Relaxed structures: LaRu4Cu3O12

In LaRu4Cu3O12, one O atom in 24 was replaced by N or F. All runs used one cell of 40 atoms, in which the atoms and the lattice relaxed.

LaRu4Cu3O12 (Im-3), relaxed in r2SCAN:
{"group": "Im-3", "cell": {"a": 7.451}, "sites": [["Cu", "6b", 0, 0, 0.5], ["La", "2a", 0, 0, 0], ["O", "24g", 0, 0.1724, 0.3088], ["Ru", "8c", 0.25, 0.25, 0.25]]}

LaRu4Cu3O12 (Im-3), relaxed in PBEsol:
{"group": "Im-3", "cell": {"a": 7.417}, "sites": [["Cu", "6b", 0, 0, 0.5], ["La", "2a", 0, 0, 0], ["O", "24g", 0, 0.173, 0.3073], ["Ru", "8c", 0.25, 0.25, 0.25]]}

LaRu4Cu3O12 (Im-3), relaxed in HSE06:
{"group": "Im-3", "cell": {"a": 7.416}, "sites": [["Cu", "6b", 0, 0, 0.5], ["La", "2a", 0, 0, 0], ["O", "24g", 0, 0.1704, 0.3098], ["Ru", "8c", 0.25, 0.25, 0.25]]}

LaRu4Cu3O12 (Im-3), relaxed in HISS:
{"group": "Im-3", "cell": {"a": 7.392}, "sites": [["Cu", "6b", 0, 0, 0.5], ["La", "2a", 0, 0, 0], ["O", "24g", 0, 0.1684, 0.3123], ["Ru", "8c", 0.25, 0.25, 0.25]]}

N substituting for O in LaRu4Cu3O12 (Im-3), 1 in 24, relaxed in r2SCAN:
40
Lattice="-0.0153 7.4675 0 7.4755 -0.0153 0 0 0 -7.41" pbc="T T T"
O -0.005 2.314 -6.134
O 7.463 5.139 -6.129
O 2.42 3.731 -5.997
O 4.985 3.733 -5.991
Ru 5.565 1.806 -5.668
Ru 1.858 1.87 -5.556
Ru 5.607 5.584 -5.557
Ru 1.856 5.587 -5.547
O 1.308 -0.003 -5.116
O 6.198 7.443 -5.136
O 3.722 1.424 -4.971
O 3.732 6.034 -4.999
Cu 0.011 0.028 -3.705
O 1.413 2.429 -3.705
O 6.015 2.417 -3.705
La 3.761 3.693 -3.705
Cu 7.44 3.69 -3.705
O 1.4 4.989 -3.705
O 6.025 5.004 -3.705
Cu 3.725 7.445 -3.705
O 3.722 1.424 -2.439
O 3.732 6.034 -2.411
O 1.308 -0.003 -2.294
O 6.198 7.443 -2.274
Ru 1.858 1.87 -1.854
Ru 1.856 5.587 -1.863
Ru 5.607 5.584 -1.853
Ru 5.565 1.806 -1.742
O 2.42 3.731 -1.413
O 4.985 3.733 -1.419
O -0.005 2.314 -1.276
O 7.463 5.139 -1.281
Cu 3.772 0.033 0
O 2.341 1.303 0
N 5.162 1.361 0
Cu -0.002 3.727 0
Cu 3.707 3.756 0
O 2.29 6.175 0
O 5.195 6.233 0
La 0.053 7.451 0

N substituting for O in LaRu4Cu3O12 (Im-3), 1 in 24, relaxed in PBEsol:
40
Lattice="-0.0166 7.4283 0 7.4329 -0.0166 0 0 0 -7.3915" pbc="T T T"
O 7.427 2.267 -6.118
O 7.421 5.122 -6.111
O 2.404 3.711 -5.971
O 4.967 3.712 -5.965
Ru 5.533 1.795 -5.646
Ru 1.847 1.859 -5.543
Ru 1.845 5.558 -5.535
Ru 5.573 5.553 -5.543
O 1.287 7.424 -5.116
O 6.15 7.403 -5.13
O 3.699 1.433 -4.957
O 3.71 5.993 -4.992
Cu 0.01 0.029 -3.696
O 1.417 2.411 -3.696
O 5.972 2.394 -3.696
La 3.734 3.678 -3.696
Cu 7.399 3.669 -3.696
O 1.405 4.965 -3.696
O 5.977 4.978 -3.696
Cu 3.701 7.406 -3.696
O 3.699 1.433 -2.434
O 3.71 5.993 -2.399
O 1.287 7.424 -2.275
O 6.15 7.403 -2.262
Ru 1.845 5.558 -1.857
Ru 1.847 1.859 -1.848
Ru 5.573 5.553 -1.848
Ru 5.533 1.795 -1.746
O 2.404 3.711 -1.42
O 4.967 3.712 -1.426
O 7.427 2.267 -1.274
O 7.421 5.122 -1.281
Cu 3.754 0.036 0
O 2.322 1.301 0
N 5.13 1.355 0
Cu -0.004 3.706 0
Cu 3.689 3.731 0
O 2.273 6.143 0
O 5.175 6.198 0
La 0.046 7.415 0

N substituting for O in LaRu4Cu3O12 (Im-3), 1 in 24, relaxed in HSE06 (doubtful: the cells may differ in a second way, such as a distortion that only some of them made, so their differences needn't come from the stated change):
40
Lattice="-0.0226 7.4676 0 7.5109 -0.0225 0 0 0 -7.2925" pbc="T T T"
O 7.499 2.358 -6.036
O -0.007 5.153 -6.033
O 2.45 3.737 -5.899
O 4.974 3.717 -5.893
Ru 5.595 1.798 -5.58
Ru 1.861 1.87 -5.473
Ru 1.852 5.582 -5.47
Ru 5.632 5.572 -5.465
O 6.257 7.435 -5.057
O 1.268 7.46 -5.038
O 3.746 1.371 -4.882
O 3.727 6.021 -4.912
Cu 0.014 0.019 -3.646
O 1.4 2.401 -3.646
O 6.054 2.422 -3.646
La 3.777 3.638 -3.646
Cu 7.477 3.663 -3.646
O 1.402 4.959 -3.646
O 6.057 4.994 -3.646
Cu 3.726 7.424 -3.646
O 3.746 1.371 -2.411
O 3.727 6.021 -2.381
O 1.268 7.46 -2.254
O 6.257 7.435 -2.235
Ru 1.861 1.87 -1.819
Ru 1.852 5.582 -1.822
Ru 5.632 5.572 -1.828
Ru 5.595 1.798 -1.712
O 2.45 3.737 -1.394
O 4.974 3.717 -1.4
O 7.499 2.358 -1.257
O -0.007 5.153 -1.26
La 0.055 0.026 0
Cu 3.808 0.042 0
O 2.362 1.341 0
N 5.233 1.381 0
Cu -0.007 3.747 0
Cu 3.722 3.752 0
O 2.227 6.222 0
O 5.221 6.215 0

F substituting for O in LaRu4Cu3O12 (Im-3), 1 in 24, relaxed in r2SCAN:
40
Lattice="0.0215 7.4454 0 7.4605 0.0215 0 0 0 -7.5083" pbc="T T T"
O 0.006 2.271 -6.216
O 7.472 5.16 -6.21
O 2.466 3.714 -6.067
O 5.05 3.749 -6.065
Ru 1.869 1.859 -5.626
Ru 1.878 5.572 -5.63
Ru 5.615 5.61 -5.632
Ru 5.629 1.902 -5.546
O 6.179 0.026 -5.178
O 1.309 7.44 -5.19
O 3.75 1.427 -5.055
O 3.74 6.027 -5.043
Cu 3.722 0.015 -3.754
O 1.441 2.448 -3.754
O 6.035 2.549 -3.754
Cu 0.033 3.753 -3.754
La 3.732 3.752 -3.754
O 1.456 5.02 -3.754
O 6.056 5.058 -3.754
Cu 0.03 7.419 -3.754
O 3.75 1.427 -2.454
O 3.74 6.027 -2.465
O 6.179 0.026 -2.33
O 1.309 7.44 -2.318
Ru 5.629 1.902 -1.962
Ru 1.869 1.859 -1.882
Ru 1.878 5.572 -1.878
Ru 5.615 5.61 -1.876
O 2.466 3.714 -1.442
O 5.05 3.749 -1.444
O 0.006 2.271 -1.292
O 7.472 5.16 -1.299
O 2.28 1.275 0
F 5.126 1.347 0
Cu 3.753 3.728 0
Cu 7.463 3.733 0
O 2.243 6.125 0
O 5.193 6.229 0
La 0.05 7.422 0
Cu 3.66 7.375 0

F substituting for O in LaRu4Cu3O12 (Im-3), 1 in 24, relaxed in PBEsol:
40
Lattice="0.0215 7.4153 0 7.4264 0.0215 0 0 0 -7.4728" pbc="T T T"
O 0.006 2.25 -6.182
O 7.436 5.149 -6.176
O 2.452 3.698 -6.026
O 5.032 3.734 -6.024
Ru 1.863 1.851 -5.598
Ru 1.868 5.548 -5.604
Ru 5.589 5.589 -5.604
Ru 5.605 1.897 -5.514
O 6.146 0.027 -5.167
O 1.306 7.409 -5.178
O 3.735 1.43 -5.038
O 3.721 5.993 -5.024
Cu 3.702 0.016 -3.736
O 1.443 2.431 -3.736
O 5.99 2.548 -3.736
Cu 0.034 3.74 -3.736
La 3.713 3.741 -3.736
O 1.459 5.007 -3.736
O 6.014 5.043 -3.736
Cu 0.03 7.389 -3.736
O 3.735 1.43 -2.435
O 3.721 5.993 -2.449
O 6.146 0.027 -2.306
O 1.306 7.409 -2.295
Ru 5.605 1.897 -1.959
Ru 1.863 1.851 -1.875
Ru 1.868 5.548 -1.869
Ru 5.589 5.589 -1.869
O 2.452 3.698 -1.447
O 5.032 3.734 -1.449
O 0.006 2.25 -1.291
O 7.436 5.149 -1.296
O 2.267 1.273 0
F 5.13 1.345 0
Cu 3.737 3.711 0
Cu 7.427 3.717 0
O 2.219 6.091 0
O 5.175 6.199 0
Cu 3.644 7.339 0
La 0.05 7.391 0

F substituting for O in LaRu4Cu3O12 (Im-3), 1 in 24, relaxed in HISS (doubtful: the cells may differ in a second way, such as a distortion that only some of them made, so their differences needn't come from the stated change):
40
Lattice="0.0623 7.246 0 7.4205 0.0619 0 0 0 -7.5881" pbc="T T T"
O 0.042 2.215 -6.325
O 7.443 5.071 -6.318
O 2.479 3.591 -6.18
O 5.014 3.726 -6.168
Ru 1.862 1.823 -5.688
Ru 1.905 5.453 -5.686
Ru 5.619 5.487 -5.69
Ru 5.6 1.882 -5.638
O 1.272 0.059 -5.185
O 6.226 7.251 -5.191
O 3.712 1.418 -5.057
O 3.779 5.907 -5.056
Cu 3.713 0.042 -3.794
O 6.201 2.377 -3.794
O 1.464 2.466 -3.794
Cu 0.051 3.631 -3.794
La 3.723 3.669 -3.794
O 1.355 4.922 -3.794
O 6.042 4.851 -3.794
Cu 0.069 7.237 -3.794
O 3.712 1.418 -2.531
O 3.779 5.907 -2.532
O 1.272 0.059 -2.403
O 6.226 7.251 -2.397
Ru 5.6 1.882 -1.95
Ru 1.862 1.823 -1.9
Ru 1.905 5.453 -1.902
Ru 5.619 5.487 -1.899
O 2.479 3.591 -1.409
O 5.014 3.726 -1.42
O 0.042 2.215 -1.263
O 7.443 5.071 -1.27
O 2.251 1.17 0
F 4.977 1.383 0
Cu 0.036 3.616 0
Cu 3.739 3.674 0
O 2.398 5.928 0
O 5.181 6.137 0
La 0.1 7.209 0
Cu 3.674 7.207 0
